Crystal record: MnInGaS4 (Imma)

The starting structure is that of MnIn2S4 (Fd-3m), with half of the In replaced by Ga in one ordered arrangement.

How was it computed?
We optimised the atoms and lattice with plane-wave PBE, keeping the symmetry. We then ran the hybrid r2SCAN0 on the result. For comparison we relaxed it with the machine-learned potential SevenNet-0.

Computing times, on virtual CPUs of a shared Intel Xeon (Granite Rapids) server
Method | k-points | One run
PBE | 5×5×5 | 3.3 min on 2 CPUs
r2SCAN | 5×5×5 | 2.1 min on 4 CPUs
r2SCAN0 | 3×3×3 | 2.8 min on 8 CPUs
SevenNet-0 | n/a | under 1 s on 1 CPU
One run is the wall time to compute the 14-atom cell from scratch, at fixed geometry with those k-points, plus any analysis of its bands, orbitals and charges, which differs between methods.

The formation energy's elemental references include antiferromagnetic fcc Mn and the S8 molecule. Bulk MnInGaS4 was computed with parallel spins. At its relaxed geometry under PBE, the lower of two antiparallel starts ends about 30 meV per magnetic atom lower, so the moment, gap and stability given are not the ground state's.

Where are the atoms?
The crystal is orthorhombic (Imma). Its primitive cell in extended XYZ format, in Å:
14
Lattice="-3.7546 3.6995 5.2826 3.7546 -3.6995 5.2826 3.7546 3.6995 -5.2826" pbc="T T T"
S 0 0.034 7.78
S 2.043 1.85 -0.014
S 5.466 1.85 -0.014
S 0 3.734 2.785
S -1.712 1.85 5.297
S 3.755 -0.034 2.497
S 3.755 3.665 -2.497
S 1.712 1.85 5.297
Mn 0 1.85 1.305
Mn 3.755 1.85 3.978
Ga 0 0 5.283
Ga 3.755 0 0
In 1.877 1.85 -2.641
In 1.877 -1.85 2.641

What does the calculation predict?
Method | Band gap (eV) | Formation energy (eV/atom) | Spin moment per atom (μB) | Volume per atom (Å³)
PBE | 0.54 | −0.569 | 0.71 | 20.96
r2SCAN0 | 2.61 | n/a | 0.71 | n/a
SevenNet-0 | n/a | −0.578 | n/a | 20.86

In PBE the valence edge is mainly S p and Mn d.

What is known of its stability?
At 0 K, SevenNet-0 finds no imaginary vibration at the zone centre.